Trigonal WTiSSe3 from first principles

This crystal was modelled from WMoSSe3 (P3m1; itself made from WSe2 by substitution) by replacing Mo by Ti.

Method
PBE+D3(BJ): plane-wave DFT (VASP), gave the structure

Computing times, on virtual CPUs of a shared server
Method | k-points | One run
PBE+D3(BJ) (VASP) | 13×13×3 | 2.4 min on 1 CPU
r2SCAN+rVV10 (VASP) | 13×13×3 | 7.5 min on 2 CPUs
One run is the wall time to compute the 6-atom cell from scratch, at fixed geometry with those k-points, plus any analysis of its bands, orbitals and charges, which differs between methods.

The density of states is a broadened average over interpolated bands, and can be 20% or more from the value at the Fermi level itself. The formation energy's elemental references include the S8 molecule.

Properties
Property | PBE+D3(BJ)
Formation energy (eV/atom) | −0.837
Volume per atom (Å³) | 19.73
Density of states at E_F (states/eV per atom) | 0.20

It has no band gap in PBE+D3(BJ), and the states at the Fermi level are mainly Ti d and Se p. The tight-binding model GFN1-xTB disagrees on the volume per atom, giving 18.18 Å³.

Structure
The crystal is trigonal (P3m1). Its primitive cell in extended XYZ format, in Å:
6
Lattice="1.6569 -2.8698 0 -3.3137 0 0 0 0 -12.4463" pbc="T T T"
S -1.657 -0.957 -4.702
Se -1.657 -0.957 -1.513
Se 0 -1.913 -7.656
Se 0 -1.913 -10.961
Ti -1.657 -0.957 -9.304
W 0 -1.913 -3.202